Relaxed structures: Pt2CuAl

In Pt2CuAl, one Al atom in 8 was replaced by Na or Ta. All runs used one cell of 32 atoms, in which the atoms and the lattice relaxed.

Pt2CuAl (P4/mmm), relaxed in optPBE-vdW (VASP):
{"group": "P4/mmm", "cell": {"a": 4.021, "c": 3.536}, "sites": [["Al", "1c", 0.5, 0.5, 0], ["Cu", "1a", 0, 0, 0], ["Pt", "2e", 0, 0.5, 0.5]]}

Pt2CuAl (P4/mmm), relaxed in HSEsol (our DFT code):
{"group": "P4/mmm", "cell": {"a": 3.947, "c": 3.455}, "sites": [["Al", "1c", 0.5, 0.5, 0], ["Cu", "1a", 0, 0, 0], ["Pt", "2e", 0, 0.5, 0.5]]}

Na substituting for Al in Pt2CuAl (P4/mmm), 1 in 8, relaxed in r2SCAN (our DFT code):
{"group": "I4/mmm", "cell": {"a": 7.963, "c": 13.986}, "sites": [["Al", "2b", 0, 0, 0.5], ["Al", "4c", 0, 0.5, 0], ["Al", "4d", 0, 0.5, 0.25], ["Al", "4e", 0, 0, 0.2472], ["Cu", "8f", 0.25, 0.25, 0.25], ["Cu", "8h", 0.2469, 0.2469, 0], ["Na", "2a", 0, 0, 0], ["Pt", "16n", 0, 0.2473, 0.3764], ["Pt", "16n", 0, 0.2569, 0.1305]]}

Na substituting for Al in Pt2CuAl (P4/mmm), 1 in 8, relaxed in PBEsol (our DFT code):
{"group": "I4/mmm", "cell": {"a": 7.906, "c": 14.036}, "sites": [["Al", "2a", 0, 0, 0], ["Al", "4c", 0, 0.5, 0], ["Al", "4d", 0, 0.5, 0.25], ["Al", "4e", 0, 0, 0.2525], ["Cu", "8f", 0.25, 0.25, 0.25], ["Cu", "8h", 0.2473, 0.2473, 0.5], ["Na", "2b", 0, 0, 0.5], ["Pt", "16n", 0, 0.2475, 0.1239], ["Pt", "16n", 0, 0.2563, 0.37]]}

Na substituting for Al in Pt2CuAl (P4/mmm), 1 in 8, relaxed in optPBE-vdW (VASP):
{"group": "I4/mmm", "cell": {"a": 8.078, "c": 14.142}, "sites": [["Al", "2b", 0, 0, 0.5], ["Al", "4c", 0, 0.5, 0], ["Al", "4d", 0, 0.5, 0.25], ["Al", "4e", 0, 0, 0.2469], ["Cu", "8f", 0.25, 0.25, 0.25], ["Cu", "8h", 0.2459, 0.2459, 0], ["Na", "2a", 0, 0, 0], ["Pt", "16n", 0, 0.2469, 0.3768], ["Pt", "16n", 0, 0.2578, 0.1309]]}

Na substituting for Al in Pt2CuAl (P4/mmm), 1 in 8, relaxed in r2SCAN+D3(BJ)-ATM (our DFT code):
{"group": "I4/mmm", "cell": {"a": 7.945, "c": 13.946}, "sites": [["Al", "2a", 0, 0, 0], ["Al", "4c", 0, 0.5, 0], ["Al", "4d", 0, 0.5, 0.25], ["Al", "4e", 0, 0, 0.2527], ["Cu", "8f", 0.25, 0.25, 0.25], ["Cu", "8h", 0.2468, 0.2468, 0.5], ["Na", "2b", 0, 0, 0.5], ["Pt", "16n", 0, 0.2474, 0.1236], ["Pt", "16n", 0, 0.2567, 0.3697]]}

Na substituting for Al in Pt2CuAl (P4/mmm), 1 in 8, relaxed in HSE06 (our DFT code):
{"group": "I4/mmm", "cell": {"a": 7.988, "c": 13.939}, "sites": [["Al", "2a", 0, 0, 0], ["Al", "4c", 0, 0.5, 0], ["Al", "4d", 0, 0.5, 0.25], ["Al", "4e", 0, 0, 0.2528], ["Cu", "8f", 0.25, 0.25, 0.25], ["Cu", "8h", 0.2461, 0.2461, 0.5], ["Na", "2b", 0, 0, 0.5], ["Pt", "16n", 0, 0.2472, 0.1233], ["Pt", "16n", 0, 0.2576, 0.3691]]}

Ta substituting for Al in Pt2CuAl (P4/mmm), 1 in 8, relaxed in r2SCAN (our DFT code):
{"group": "I4/mmm", "cell": {"a": 7.919, "c": 14.211}, "sites": [["Al", "2a", 0, 0, 0], ["Al", "4c", 0, 0.5, 0], ["Al", "4d", 0, 0.5, 0.25], ["Al", "4e", 0, 0, 0.2489], ["Cu", "8f", 0.25, 0.25, 0.25], ["Cu", "8h", 0.2493, 0.2493, 0.5], ["Pt", "16n", 0, 0.2502, 0.1253], ["Pt", "16n", 0, 0.251, 0.3741], ["Ta", "2b", 0, 0, 0.5]]}

Ta substituting for Al in Pt2CuAl (P4/mmm), 1 in 8, relaxed in PBEsol (our DFT code):
{"group": "I4/mmm", "cell": {"a": 7.87, "c": 14.232}, "sites": [["Al", "2a", 0, 0, 0], ["Al", "4c", 0, 0.5, 0], ["Al", "4d", 0, 0.5, 0.25], ["Al", "4e", 0, 0, 0.2488], ["Cu", "8f", 0.25, 0.25, 0.25], ["Cu", "8h", 0.2488, 0.2488, 0.5], ["Pt", "16n", 0, 0.2502, 0.1251], ["Pt", "16n", 0, 0.2509, 0.3741], ["Ta", "2b", 0, 0, 0.5]]}

Ta substituting for Al in Pt2CuAl (P4/mmm), 1 in 8, relaxed in optPBE-vdW (VASP):
{"group": "I4/mmm", "cell": {"a": 8.028, "c": 14.366}, "sites": [["Al", "2a", 0, 0, 0], ["Al", "4c", 0, 0.5, 0], ["Al", "4d", 0, 0.5, 0.25], ["Al", "4e", 0, 0, 0.2488], ["Cu", "8f", 0.25, 0.25, 0.25], ["Cu", "8h", 0.2489, 0.2489, 0.5], ["Pt", "16n", 0, 0.2502, 0.1251], ["Pt", "16n", 0, 0.2511, 0.3742], ["Ta", "2b", 0, 0, 0.5]]}

Ta substituting for Al in Pt2CuAl (P4/mmm), 1 in 8, relaxed in r2SCAN+D3(BJ)-ATM (our DFT code):
{"group": "I4/mmm", "cell": {"a": 7.902, "c": 14.174}, "sites": [["Al", "2a", 0, 0, 0], ["Al", "4c", 0, 0.5, 0], ["Al", "4d", 0, 0.5, 0.25], ["Al", "4e", 0, 0, 0.2489], ["Cu", "8f", 0.25, 0.25, 0.25], ["Cu", "8h", 0.2492, 0.2492, 0.5], ["Pt", "16n", 0, 0.2501, 0.1252], ["Pt", "16n", 0, 0.2511, 0.374], ["Ta", "2b", 0, 0, 0.5]]}

Ta substituting for Al in Pt2CuAl (P4/mmm), 1 in 8, relaxed in HSE06 (our DFT code):
{"group": "I4/mmm", "cell": {"a": 7.937, "c": 14.165}, "sites": [["Al", "2a", 0, 0, 0], ["Al", "4c", 0, 0.5, 0], ["Al", "4d", 0, 0.5, 0.25], ["Al", "4e", 0, 0, 0.2488], ["Cu", "8f", 0.25, 0.25, 0.25], ["Cu", "8h", 0.2499, 0.2499, 0.5], ["Pt", "16n", 0, 0.2503, 0.1255], ["Pt", "16n", 0, 0.2508, 0.3745], ["Ta", "2b", 0, 0, 0.5]]}

Ta substituting for Al in Pt2CuAl (P4/mmm), 1 in 8, relaxed in HSEsol (our DFT code):
{"group": "I4/mmm", "cell": {"a": 7.868, "c": 14.082}, "sites": [["Al", "2a", 0, 0, 0], ["Al", "4c", 0, 0.5, 0], ["Al", "4d", 0, 0.5, 0.25], ["Al", "4e", 0, 0, 0.2488], ["Cu", "8f", 0.25, 0.25, 0.25], ["Cu", "8h", 0.2496, 0.2496, 0.5], ["Pt", "16n", 0, 0.2503, 0.1254], ["Pt", "16n", 0, 0.2508, 0.3744], ["Ta", "2b", 0, 0, 0.5]]}
